Relaxed structures: Hf2Nb2TiC5

In Hf2Nb2TiC5, one Ti atom in 4 was replaced by Mn, Zr or Ta. All runs used one cell of 40 atoms, in which the atoms and the lattice relaxed.

Hf2Nb2TiC5 (R3m), relaxed in r2SCAN+rVV10:
{"group": "R3m", "cell": {"a": 3.188, "c": 38.996}, "sites": [["C", "3a", 0, 0, 0.1001], ["C", "3a", 0, 0, 0.3012], ["C", "3a", 0, 0, 0.4993], ["C", "3a", 0, 0, 0.6974], ["C", "3a", 0, 0, 0.9022], ["Hf", "3a", 0, 0, 0.2008], ["Hf", "3a", 0, 0, 0.3982], ["Nb", "3a", 0, 0, 0.6021], ["Nb", "3a", 0, 0, 0.7996], ["Ti", "3a", 0, 0, 0.9993]]}

Mn substituting for Ti in Hf2Nb2TiC5 (R3m), 1 in 4, spin-polarized, relaxed in r2SCAN:
{"group": "R3m", "cell": {"a": 6.379, "c": 38.958}, "sites": [["C", "3a", 0, 0, 0.0007], ["C", "3a", 0, 0, 0.1986], ["C", "3a", 0, 0, 0.4001], ["C", "3a", 0, 0, 0.5976], ["C", "3a", 0, 0, 0.8028], ["C", "9b", 0.0016, 0.5008, 0.5975], ["C", "9b", 0.0036, 0.5018, 0.1983], ["C", "9b", 0.1667, 0.3335, 0.334], ["C", "9b", 0.1673, 0.3346, 0.7336], ["C", "9b", 0.1684, 0.3367, 0.1365], ["Hf", "3a", 0, 0, 0.102], ["Hf", "3a", 0, 0, 0.2991], ["Hf", "9b", 0.0002, 0.5001, 0.1022], ["Hf", "9b", 0.0005, 0.5003, 0.2992], ["Mn", "3a", 0, 0, 0.5002], ["Nb", "3a", 0, 0, 0.7003], ["Nb", "3a", 0, 0, 0.8984], ["Nb", "9b", 0.1669, 0.3338, 0.0338], ["Nb", "9b", 0.1673, 0.3347, 0.2307], ["Ti", "9b", 0.0003, 0.5002, 0.5009]]}

Mn substituting for Ti in Hf2Nb2TiC5 (R3m), 1 in 4, spin-polarized, relaxed in PBEsol:
{"group": "R3m", "cell": {"a": 6.331, "c": 38.63}, "sites": [["C", "3a", 0, 0, 0.0973], ["C", "3a", 0, 0, 0.3031], ["C", "3a", 0, 0, 0.5008], ["C", "3a", 0, 0, 0.6983], ["C", "3a", 0, 0, 0.9003], ["C", "9b", 0.0012, 0.5006, 0.0972], ["C", "9b", 0.0036, 0.5018, 0.6981], ["C", "9b", 0.1667, 0.3334, 0.8341], ["C", "9b", 0.1671, 0.3341, 0.2336], ["C", "9b", 0.1686, 0.3371, 0.6369], ["Hf", "3a", 0, 0, 0.6024], ["Hf", "3a", 0, 0, 0.7991], ["Hf", "9b", 0.0005, 0.5002, 0.7991], ["Hf", "9b", 0.0007, 0.5003, 0.6023], ["Mn", "3a", 0, 0, 0.0011], ["Nb", "3a", 0, 0, 0.2004], ["Nb", "3a", 0, 0, 0.3976], ["Nb", "9b", 0.1668, 0.3337, 0.5339], ["Nb", "9b", 0.1675, 0.3349, 0.7305], ["Ti", "9b", 0.1669, 0.3337, 0.3341]]}

Mn substituting for Ti in Hf2Nb2TiC5 (R3m), 1 in 4, spin-polarized, relaxed in r2SCAN+rVV10:
{"group": "R3m", "cell": {"a": 6.368, "c": 38.885}, "sites": [["C", "3a", 0, 0, 0.0976], ["C", "3a", 0, 0, 0.3028], ["C", "3a", 0, 0, 0.5007], ["C", "3a", 0, 0, 0.6985], ["C", "3a", 0, 0, 0.9001], ["C", "9b", 0.0015, 0.5007, 0.0975], ["C", "9b", 0.0037, 0.5018, 0.6983], ["C", "9b", 0.1667, 0.3334, 0.834], ["C", "9b", 0.1673, 0.3345, 0.2336], ["C", "9b", 0.1684, 0.3368, 0.6365], ["Hf", "3a", 0, 0, 0.602], ["Hf", "3a", 0, 0, 0.7991], ["Hf", "9b", 0.0002, 0.5001, 0.6022], ["Hf", "9b", 0.0005, 0.5003, 0.7992], ["Mn", "3a", 0, 0, 0.0002], ["Nb", "3a", 0, 0, 0.2003], ["Nb", "3a", 0, 0, 0.3984], ["Nb", "9b", 0.1669, 0.3337, 0.5338], ["Nb", "9b", 0.1673, 0.3346, 0.7307], ["Ti", "9b", 0.0003, 0.5002, 0.0008]]}

Zr substituting for Ti in Hf2Nb2TiC5 (R3m), 1 in 4, relaxed in r2SCAN:
{"group": "R3m", "cell": {"a": 6.411, "c": 39.277}, "sites": [["C", "3a", 0, 0, 0.0007], ["C", "3a", 0, 0, 0.1993], ["C", "3a", 0, 0, 0.3995], ["C", "3a", 0, 0, 0.5983], ["C", "3a", 0, 0, 0.8022], ["C", "9b", 0.0007, 0.5003, 0.3994], ["C", "9b", 0.0071, 0.5036, 0.8015], ["C", "9b", 0.1667, 0.3334, 0.3341], ["C", "9b", 0.1673, 0.3346, 0.9317], ["C", "9b", 0.1708, 0.3417, 0.5333], ["Hf", "3a", 0, 0, 0.1009], ["Hf", "3a", 0, 0, 0.2996], ["Hf", "9b", 0, 0.5, 0.2995], ["Hf", "9b", 0.1673, 0.3347, 0.4344], ["Nb", "3a", 0, 0, 0.7001], ["Nb", "3a", 0, 0, 0.8985], ["Nb", "9b", 0.0026, 0.5013, 0.8988], ["Nb", "9b", 0.1667, 0.3334, 0.0335], ["Ti", "9b", 0.1667, 0.3335, 0.8339], ["Zr", "3a", 0, 0, 0.5008]]}

Zr substituting for Ti in Hf2Nb2TiC5 (R3m), 1 in 4, relaxed in PBEsol:
{"group": "R3m", "cell": {"a": 6.364, "c": 38.988}, "sites": [["C", "3a", 0, 0, 0.0008], ["C", "3a", 0, 0, 0.1992], ["C", "3a", 0, 0, 0.3995], ["C", "3a", 0, 0, 0.5981], ["C", "3a", 0, 0, 0.8025], ["C", "9b", 0.0006, 0.5003, 0.3994], ["C", "9b", 0.0075, 0.5037, 0.8016], ["C", "9b", 0.1667, 0.3334, 0.3341], ["C", "9b", 0.1672, 0.3344, 0.9316], ["C", "9b", 0.1708, 0.3416, 0.5332], ["Hf", "3a", 0, 0, 0.1008], ["Hf", "3a", 0, 0, 0.2996], ["Hf", "9b", 0.0001, 0.5, 0.2994], ["Hf", "9b", 0.1673, 0.3346, 0.4344], ["Nb", "3a", 0, 0, 0.7001], ["Nb", "3a", 0, 0, 0.8986], ["Nb", "9b", 0.0023, 0.5012, 0.8987], ["Nb", "9b", 0.1667, 0.3335, 0.0335], ["Ti", "9b", 0.1667, 0.3335, 0.834], ["Zr", "3a", 0, 0, 0.5008]]}

Zr substituting for Ti in Hf2Nb2TiC5 (R3m), 1 in 4, relaxed in r2SCAN+rVV10:
{"group": "R3m", "cell": {"a": 6.399, "c": 39.205}, "sites": [["C", "3a", 0, 0, 0.0007], ["C", "3a", 0, 0, 0.1993], ["C", "3a", 0, 0, 0.3995], ["C", "3a", 0, 0, 0.5983], ["C", "3a", 0, 0, 0.8023], ["C", "9b", 0.0007, 0.5003, 0.3994], ["C", "9b", 0.0072, 0.5036, 0.8015], ["C", "9b", 0.1667, 0.3334, 0.334], ["C", "9b", 0.1673, 0.3346, 0.9317], ["C", "9b", 0.1708, 0.3417, 0.5333], ["Hf", "3a", 0, 0, 0.1009], ["Hf", "3a", 0, 0, 0.2996], ["Hf", "9b", 0, 0.5, 0.2995], ["Hf", "9b", 0.1673, 0.3347, 0.4344], ["Nb", "3a", 0, 0, 0.7001], ["Nb", "3a", 0, 0, 0.8985], ["Nb", "9b", 0.0025, 0.5013, 0.8988], ["Nb", "9b", 0.1667, 0.3334, 0.0335], ["Ti", "9b", 0.1668, 0.3335, 0.8339], ["Zr", "3a", 0, 0, 0.5008]]}

Ta substituting for Ti in Hf2Nb2TiC5 (R3m), 1 in 4, relaxed in r2SCAN:
{"group": "R3m", "cell": {"a": 6.392, "c": 39.157}, "sites": [["C", "3a", 0, 0, 0.1002], ["C", "3a", 0, 0, 0.301], ["C", "3a", 0, 0, 0.4993], ["C", "3a", 0, 0, 0.6976], ["C", "3a", 0, 0, 0.902], ["C", "9b", 0.0001, 0.5, 0.4993], ["C", "9b", 0.0001, 0.5, 0.1002], ["C", "9b", 0.0006, 0.5003, 0.902], ["C", "9b", 0.0017, 0.5009, 0.301], ["C", "9b", 0.1667, 0.3334, 0.0309], ["Hf", "3a", 0, 0, 0.2005], ["Hf", "3a", 0, 0, 0.3983], ["Hf", "9b", 0.0001, 0.5001, 0.2007], ["Hf", "9b", 0.001, 0.5005, 0.3987], ["Nb", "3a", 0, 0, 0.6022], ["Nb", "3a", 0, 0, 0.7998], ["Nb", "9b", 0.1668, 0.3336, 0.133], ["Nb", "9b", 0.1675, 0.335, 0.9349], ["Ta", "3a", 0, 0, 0.9991], ["Ti", "9b", 0.167, 0.3341, 0.3325]]}

Ta substituting for Ti in Hf2Nb2TiC5 (R3m), 1 in 4, relaxed in PBEsol:
{"group": "R3m", "cell": {"a": 6.346, "c": 38.886}, "sites": [["C", "3a", 0, 0, 0.1002], ["C", "3a", 0, 0, 0.3011], ["C", "3a", 0, 0, 0.4992], ["C", "3a", 0, 0, 0.6973], ["C", "3a", 0, 0, 0.9022], ["C", "9b", 0, 0.5, 0.4992], ["C", "9b", 0, 0.5, 0.1003], ["C", "9b", 0.0005, 0.5002, 0.9021], ["C", "9b", 0.0023, 0.5011, 0.301], ["C", "9b", 0.167, 0.3341, 0.0308], ["Hf", "3a", 0, 0, 0.2006], ["Hf", "3a", 0, 0, 0.3983], ["Hf", "9b", 0.0001, 0.5, 0.2007], ["Hf", "9b", 0.001, 0.5005, 0.3987], ["Nb", "3a", 0, 0, 0.6021], ["Nb", "3a", 0, 0, 0.7997], ["Nb", "9b", 0.1668, 0.3336, 0.133], ["Nb", "9b", 0.1674, 0.3348, 0.935], ["Ta", "3a", 0, 0, 0.9991], ["Ti", "9b", 0.167, 0.3339, 0.3325]]}

Ta substituting for Ti in Hf2Nb2TiC5 (R3m), 1 in 4, relaxed in r2SCAN+rVV10:
{"group": "R3m", "cell": {"a": 6.38, "c": 39.085}, "sites": [["C", "3a", 0, 0, 0.098], ["C", "3a", 0, 0, 0.3025], ["C", "3a", 0, 0, 0.5007], ["C", "3a", 0, 0, 0.699], ["C", "3a", 0, 0, 0.8998], ["C", "9b", 0.0002, 0.5001, 0.3024], ["C", "9b", 0.1667, 0.3334, 0.834], ["C", "9b", 0.1667, 0.3334, 0.2331], ["C", "9b", 0.1669, 0.3339, 0.4313], ["C", "9b", 0.1676, 0.3352, 0.0323], ["Hf", "3a", 0, 0, 0.6017], ["Hf", "3a", 0, 0, 0.7995], ["Hf", "9b", 0.1667, 0.3334, 0.1326], ["Hf", "9b", 0.1672, 0.3344, 0.9346], ["Nb", "3a", 0, 0, 0.2002], ["Nb", "3a", 0, 0, 0.3978], ["Nb", "9b", 0.0003, 0.5001, 0.2003], ["Nb", "9b", 0.0016, 0.5008, 0.3984], ["Ta", "3a", 0, 0, 0.0009], ["Ti", "9b", 0.0007, 0.5003, 0.0008]]}
